Relaxed structures: PrCrO3

In PrCrO3, every O atom was replaced by S or Se. Each began in the structure of PrCrO3, and the atoms and the lattice relaxed within its symmetry.

PrCrO3 (Pm-3m), spin-polarized, unstable to distortion according to a learned potential, relaxed in PBEsol (VASP):
{"group": "Pm-3m", "cell": {"a": 3.797}, "sites": [["Cr", "1a", 0, 0, 0], ["O", "3d", 0, 0, 0.5], ["Pr", "1b", 0.5, 0.5, 0.5]]}
